BaHfSe2 (R3m)

BaHfSe2 was modelled from BaHfO2 (R3m; itself made from GdO by substitution) by replacing O by Se.

Method
We optimised the atoms and lattice with plane-wave PBEsol in VASP, keeping the symmetry. For comparison we relaxed it with the machine-learned potential MACE-MPA-0.

Computing times, on virtual CPUs of a shared server
Method | k-points | One run
PBEsol (VASP) | 10×10×10 | 4.6 min on 1 CPU
MACE-MPA-0 | n/a | under 1 s on 1 CPU
One run is the wall time to compute the 4-atom cell from scratch, at fixed geometry with those k-points, plus any analysis of its bands, orbitals and charges, which differs between methods.

The Fermi velocity is from interpolated bands, which at times puts it 10 to 20% too low. The density of states is a broadened average over interpolated bands, and can be 20% or more from the value at the Fermi level itself.

Properties
Formation energy (eV/atom): PBEsol gives −0.943, MACE-MPA-0 gives −1.006
Volume per atom (Å³): PBEsol gives 33.81, MACE-MPA-0 gives 34.77
Bulk modulus (GPa): MACE-MPA-0 gives 48
Density of states at E_F (states/eV per atom): PBEsol gives 0.89
Mean Fermi velocity (10⁵ m/s): PBEsol gives 2.0

It has no band gap in PBEsol.

Stability
At 0 K, MACE-MPA-0 finds it unstable, with imaginary vibration in a supercell of 16 atoms (down to 31i cm⁻¹).

Structure
The crystal is trigonal (R3m). Its primitive cell in POSCAR format:
BaHfSe2
1.0
2.2183 3.8423 0
-2.2183 3.8423 0
0 -2.5615 7.9324
Se Ba Hf
2 1 1
Direct
0.8572 0.8572 0.5717
0.3989 0.3989 0.1967
0.9906 0.9906 0.9719
0.5033 0.5033 0.5098